Computed properties of La2RuZn3 (R-3m)

The starting structure is a calculated one from the Alexandria database (agm005817816).

Method
Our DFT code relaxed the cell in r2SCAN, with our DFT code's soft PAW datasets, plane waves to 500 eV, Gaussian smearing of 0.1 eV. A copy was also relaxed with PBEsol (our DFT code).

Computing times, on virtual CPUs of a shared AMD EPYC server
Method | k-points | One run
r2SCAN (our DFT code) | 8×8×8 | 31 s on 1 CPU
PBEsol (our DFT code) | 8×8×8 | 31 s on 1 CPU
HSE06 (our DFT code) | 7×7×7 | 48 s on 4 CPUs
HSE12s (our DFT code) | 7×7×7 | 77 s on 4 CPUs
PBEsol+DMFT (w2dynamics) | 8×8×8 | not given
One run is the wall time to compute the 6-atom cell from scratch, at fixed geometry with those k-points, plus any analysis of its bands, orbitals and charges, which differs between methods. DMFT's k-points and times are for primitive cells, which can have fewer atoms, and one run covers its bands and all the iterations of its loop.

The plasma energy is the unscreened one, from the bands' slopes on the Fermi surface, which was sampled on a fine grid of its own, and not on the k-mesh. It is not the plasmon's energy, which is shifted by transitions between bands. Among metals that have been measured, Drude fits to optical data mostly come within 10% of such values for simple and noble metals. They are up to about 40% lower for transition metals and their compounds, and lower still for strongly correlated ones. The mean over directions is a root mean square. The resistivity is only the part that phonons cause in a perfect, ordered crystal, by the Boltzmann equation with harmonic phonons and no thermal expansion. In tests, half of 74 compounds measured 1.1 to 2 times r2SCAN's value, or 1.2 to 2.1 times PBEsol's, in part from their defects. A quarter measured more, carbides often several times as much, and a few about a third less than was computed. With a mean free path under about 3 nm a real metal's resistivity begins to saturate. That is left out, and may be why PBEsol puts titanium's and vanadium's about 25% high. Vanadium's is 60% high in r2SCAN, which makes its coupling too strong. The mean over directions is the inverse of the mean conductivity, and is near a polycrystal's value.

Structure
The crystal is trigonal (R-3m). Its primitive cell in JSON:
{"lattice_angstrom": [[2.7105, 1.5649, 4.6705], [-2.7105, 1.5649, 4.6705], [0.0, -3.1298, 4.6705]], "species": ["Zn", "Zn", "Zn", "Ru", "La", "La"], "fractional": [[0.0, 0.0, 0.5], [0.5, 0.0, 0.0], [0.0, 0.5, 0.0], [0.0, 0.0, 0.0], [0.3696, 0.3696, 0.3696], [0.6304, 0.6304, 0.6304]]}

Properties
Property | r2SCAN | PBEsol
Formation energy (eV/atom) | −0.295 | −0.266
Volume per atom (Å³) | 19.81 | 19.07
Resistivity from phonons at 300 K (mean over directions), in μΩ cm | 87.2 | 76.8
Drude plasma energy (mean over directions), in eV | 4.19 | 4.14

It has no band gap in r2SCAN. It has none in HSE06 or HSE12s either. PBEsol in the program GPAW has no result, as it didn't converge within the allowed steps. SCAN in the program GPAW has no result, as it didn't converge within the allowed steps. Dynamical mean-field theory (PBEsol+DMFT in w2dynamics; U = 4.7 eV and J = 0.62 eV on Ru d; no 4f states) describes the paramagnet at 600 K. Such results depend on U and J. The paramagnet is a Fermi liquid. It has a mass enhancement of 1.1 and no large unscreened d moment.

Stability
At 0 K, r2SCAN finds no imaginary vibration in a supercell of 48 atoms.